Relaxed structures: Ba3V2O3S4

In Ba3V2O3S4, every V atom was replaced by Ti, Mn or Ta. Each began in the structure of Ba3V2O3S4, and the atoms and the lattice relaxed within its symmetry.

Ba3Ti2O3S4 (P63), relaxed in PBEsol:
{"group": "P6_3", "cell": {"a": 10.056, "c": 6.04}, "sites": [["Ba", "6c", 0.07, 0.3953, 0.9995], ["O", "6c", 0.1511, 0.6277, 0.7453], ["S", "2b", "1/3", "2/3", 0.2563], ["S", "6c", 0.0345, 0.2071, 0.5244], ["Ti", "2a", 0, 0, 0.2347], ["Ti", "2b", "1/3", "2/3", 0.6386]]}

Ba3Ti2O3S4 (P63), relaxed in HSE06:
{"group": "P6_3", "cell": {"a": 10.192, "c": 6.148}, "sites": [["Ba", "6c", 0.0682, 0.3965, 0.0002], ["O", "6c", 0.1512, 0.6207, 0.737], ["S", "2b", "1/3", "2/3", 0.2568], ["S", "6c", 0.0319, 0.2026, 0.5315], ["Ti", "2a", 0, 0, 0.2387], ["Ti", "2b", "1/3", "2/3", 0.6356]]}

Ba3Mn2O3S4 (P63), spin-polarized, relaxed in PBEsol:
{"group": "P6_3", "cell": {"a": 10.052, "c": 5.74}, "sites": [["Ba", "6c", 0.0668, 0.3776, 0.9965], ["Mn", "2a", 0, 0, 0.2541], ["Mn", "2b", "1/3", "2/3", 0.6517], ["O", "6c", 0.1623, 0.6362, 0.7487], ["S", "2b", "1/3", "2/3", 0.281], ["S", "6c", 0.0348, 0.2072, 0.505]]}

Ba3Mn2O3S4 (P63), spin-polarized, relaxed in HSE06:
{"group": "P6_3", "cell": {"a": 10.174, "c": 5.962}, "sites": [["Ba", "6c", 0.0658, 0.3769, 0.9998], ["Mn", "2a", 0, 0, 0.2586], ["Mn", "2b", "1/3", "2/3", 0.6477], ["O", "6c", 0.1628, 0.6272, 0.7391], ["S", "2b", "1/3", "2/3", 0.2868], ["S", "6c", 0.0355, 0.2127, 0.5091]]}

Ba3Ta2O3S4 (P63), relaxed in PBEsol:
{"group": "P6_3", "cell": {"a": 10.449, "c": 5.701}, "sites": [["Ba", "6c", 0.0644, 0.3739, 0.0151], ["O", "6c", 0.1456, 0.6074, 0.7341], ["S", "2b", "1/3", "2/3", 0.2226], ["S", "6c", 0.037, 0.2174, 0.5221], ["Ta", "2a", 0, 0, 0.2733], ["Ta", "2b", "1/3", "2/3", 0.6274]]}

Ba3Ta2O3S4 (P63), relaxed in HSE06:
{"group": "P6_3", "cell": {"a": 10.608, "c": 5.742}, "sites": [["Ba", "6c", 0.0613, 0.3728, 0.0184], ["O", "6c", 0.1471, 0.6018, 0.7277], ["S", "2b", "1/3", "2/3", 0.2225], ["S", "6c", 0.0349, 0.2143, 0.5249], ["Ta", "2a", 0, 0, 0.276], ["Ta", "2b", "1/3", "2/3", 0.6257]]}

Ba3Mn2O3S4 (P63), held on the lattice of Ba3V2O3S4, spin-polarized, relaxed in r2SCAN:
{"group": "P6_3", "cell": {"a": 10.164, "c": 5.995}, "sites": [["Ba", "6c", 0.0657, 0.3783, 0.9967], ["Mn", "2a", 0, 0, 0.2564], ["Mn", "2b", "1/3", "2/3", 0.6484], ["O", "6c", 0.1639, 0.6327, 0.7435], ["S", "2b", "1/3", "2/3", 0.2898], ["S", "6c", 0.0348, 0.211, 0.5074]]}

Ba3Mn2O3S4 (P63), held on the lattice of Ba3V2O3S4, spin-polarized, relaxed in PBEsol:
{"group": "P6_3", "cell": {"a": 10.04, "c": 5.874}, "sites": [["Ba", "6c", 0.067, 0.3785, 0.9953], ["Mn", "2a", 0, 0, 0.2568], ["Mn", "2b", "1/3", "2/3", 0.6492], ["O", "6c", 0.1617, 0.6346, 0.7454], ["S", "2b", "1/3", "2/3", 0.2851], ["S", "6c", 0.0346, 0.2064, 0.508]]}

Ba3Mn2O3S4 (P63), held on the lattice of Ba3V2O3S4, spin-polarized, relaxed in HSE06:
{"group": "P6_3", "cell": {"a": 10.161, "c": 6.044}, "sites": [["Ba", "6c", 0.066, 0.3773, 0.9986], ["Mn", "2a", 0, 0, 0.26], ["Mn", "2b", "1/3", "2/3", 0.6467], ["O", "6c", 0.1626, 0.6269, 0.7377], ["S", "2b", "1/3", "2/3", 0.2901], ["S", "6c", 0.0355, 0.2125, 0.5105]]}
